Tetragonal FeAu7 from first principles

FeAu7 was built from CrAu7 (Fm-3m; itself made from MoZn7 by substitution) by replacing Cr by Fe.

Method
We optimised the atoms and lattice with plane-wave PBEsol, keeping the symmetry. For comparison we relaxed it with the machine-learned potential PET-OMat-S.

Computing times, on virtual CPUs of a shared Intel Xeon (Granite Rapids) server
Method | k-points | One run
PBEsol | 5×5×4 | 1.8 min on 4 CPUs
PET-OMat-S | n/a | under 1 s on 1 CPU
One run is the wall time to compute the 16-atom cell from scratch, at fixed geometry with those k-points, plus any analysis of its bands, orbitals and charges, which differs between methods.

To within 0.02 Å, the relaxed crystal has the higher symmetry Fm-3m. In a test of crystals so near a higher symmetry, about one in twenty had stopped over 1 meV per atom short of its minimum. The density of states is a broadened average over interpolated bands, and can be 20% or more from the value at the Fermi level itself. Bulk FeAu7 was computed with one antiparallel order, which can lower its symmetry. At its relaxed geometry under PBEsol, the parallel order ends about 75 meV per magnetic atom higher, and no other order was tried. The k-mesh alone can make changes of about 3% in the density of states, so its trend here is hardly resolved.

Structure
data_FeAu7
_symmetry_space_group_name_H-M 'I4/mmm'
_symmetry_Int_Tables_number 139
_cell_length_a 5.715
_cell_length_b 5.715
_cell_length_c 8.108
_cell_angle_alpha 90
_cell_angle_beta 90
_cell_angle_gamma 90
loop_
_atom_site_label
_atom_site_fract_x
_atom_site_fract_y
_atom_site_fract_z
Fe1 0 0 0
Au1 0.25 0.25 0.25
Au2 0 0.5 0
Au3 0 0 0.5

Properties
Method | Formation energy (eV/atom) | Volume per atom (Å³) | Bulk modulus (GPa) | Density of states within 0.4 eV of E_F (states/eV per atom)
PBEsol | 0.116 | 16.55 | n/a | 0.73
PET-OMat-S | 0.091 | 17.43 | 136 | n/a

It has no band gap in PBEsol, and the states at the Fermi level are mainly Fe d and Au d. The force field EAM disagrees on the bulk modulus, giving 178 GPa.

Stability
At 0 K, PBEsol finds no imaginary vibration at the zone centre. In PBEsol it is unstable against its elements.